Relaxed structures: Ge2SbGaTe5

In Ge2SbGaTe5, every Sb atom was replaced by Sc, In or Bi. Each began in the structure of Ge2SbGaTe5, and the atoms and the lattice relaxed within its symmetry.

Ge2SbGaTe5 (P3m1), relaxed in rev-vdW-DF2 (Quantum ESPRESSO):
{"group": "P3m1", "cell": {"a": 4.198, "c": 16.818}, "sites": [["Ga", "1a", 0, 0, 0.3236], ["Ge", "1b", "1/3", "2/3", 0.9018], ["Ge", "1c", "2/3", "1/3", 0.1104], ["Sb", "1a", 0, 0, 0.6763], ["Te", "1a", 0, 0, 0.0043], ["Te", "1b", "1/3", "2/3", 0.2084], ["Te", "1b", "1/3", "2/3", 0.5713], ["Te", "1c", "2/3", "1/3", 0.4045], ["Te", "1c", "2/3", "1/3", 0.7995]]}

Ge2ScGaTe5 (P3m1), unstable to distortion according to a learned potential, relaxed in rev-vdW-DF2 (Quantum ESPRESSO):
{"group": "P3m1", "cell": {"a": 4.105, "c": 17.328}, "sites": [["Ga", "1a", 0, 0, 0.3336], ["Ge", "1b", "1/3", "2/3", 0.9007], ["Ge", "1c", "2/3", "1/3", 0.1154], ["Sc", "1a", 0, 0, 0.678], ["Te", "1a", 0, 0, 0.9927], ["Te", "1b", "1/3", "2/3", 0.2052], ["Te", "1b", "1/3", "2/3", 0.5841], ["Te", "1c", "2/3", "1/3", 0.4098], ["Te", "1c", "2/3", "1/3", 0.7806]]}

Ge2InGaTe5 (P3m1), unstable to distortion according to a learned potential, relaxed in rev-vdW-DF2 (Quantum ESPRESSO):
{"group": "P3m1", "cell": {"a": 4.198, "c": 16.76}, "sites": [["Ga", "1a", 0, 0, 0.3242], ["Ge", "1b", "1/3", "2/3", 0.8995], ["Ge", "1c", "2/3", "1/3", 0.109], ["In", "1a", 0, 0, 0.6771], ["Te", "1a", 0, 0, 0.0008], ["Te", "1b", "1/3", "2/3", 0.2048], ["Te", "1b", "1/3", "2/3", 0.5841], ["Te", "1c", "2/3", "1/3", 0.4031], ["Te", "1c", "2/3", "1/3", 0.7975]]}

Ge2BiGaTe5 (P3m1), unstable to distortion according to a learned potential, relaxed in rev-vdW-DF2 (Quantum ESPRESSO) (doubtful):
{"group": "P3m1", "cell": {"a": 4.23, "c": 16.903}, "sites": [["Bi", "1a", 0, 0, 0.6758], ["Ga", "1a", 0, 0, 0.3215], ["Ge", "1b", "1/3", "2/3", 0.9052], ["Ge", "1c", "2/3", "1/3", 0.1107], ["Te", "1a", 0, 0, 0.0064], ["Te", "1b", "1/3", "2/3", 0.2075], ["Te", "1b", "1/3", "2/3", 0.5674], ["Te", "1c", "2/3", "1/3", 0.401], ["Te", "1c", "2/3", "1/3", 0.8046]]}
